Relaxed structures: SrSc2NbO6

In SrSc2NbO6, every Sr atom was replaced by Ca, Ba or Pb. Each began in the structure of SrSc2NbO6, and the atoms and the lattice relaxed within its symmetry.

CaSc2NbO6 (R32), unstable to distortion according to a learned potential, relaxed in PBE (VASP):
{"group": "R32", "cell": {"a": 5.646, "c": 13.825}, "sites": [["Ca", "3b", 0, 0, 0.5], ["Nb", "3a", 0, 0, 0], ["O", "9d", 0, 0.3412, 0], ["O", "9e", 0, 0.6063, 0.5], ["Sc", "6c", 0, 0, 0.2405]]}

BaSc2NbO6 (R32), unstable to distortion according to a learned potential, relaxed in PBE (VASP):
{"group": "R32", "cell": {"a": 5.757, "c": 14.338}, "sites": [["Ba", "3b", 0, 0, 0.5], ["Nb", "3a", 0, 0, 0], ["O", "9d", 0, 0.3364, 0], ["O", "9e", 0, 0.5618, 0.5], ["Sc", "6c", 0, 0, 0.2409]]}

PbSc2NbO6 (R32), unstable to distortion according to a learned potential, relaxed in PBE (VASP):
{"group": "R32", "cell": {"a": 5.72, "c": 14.095}, "sites": [["Nb", "3a", 0, 0, 0], ["O", "9d", 0, 0.337, 0], ["O", "9e", 0, 0.5783, 0.5], ["Pb", "3b", 0, 0, 0.5], ["Sc", "6c", 0, 0, 0.2428]]}

BaSc2NbO6 (R32), held on the lattice of SrSc2NbO6, relaxed in PBE (VASP):
{"group": "R32", "cell": {"a": 5.703, "c": 14.014}, "sites": [["Ba", "3b", 0, 0, 0.5], ["Nb", "3a", 0, 0, 0], ["O", "9d", 0, 0.3403, 0], ["O", "9e", 0, 0.5614, 0.5], ["Sc", "6c", 0, 0, 0.2433]]}
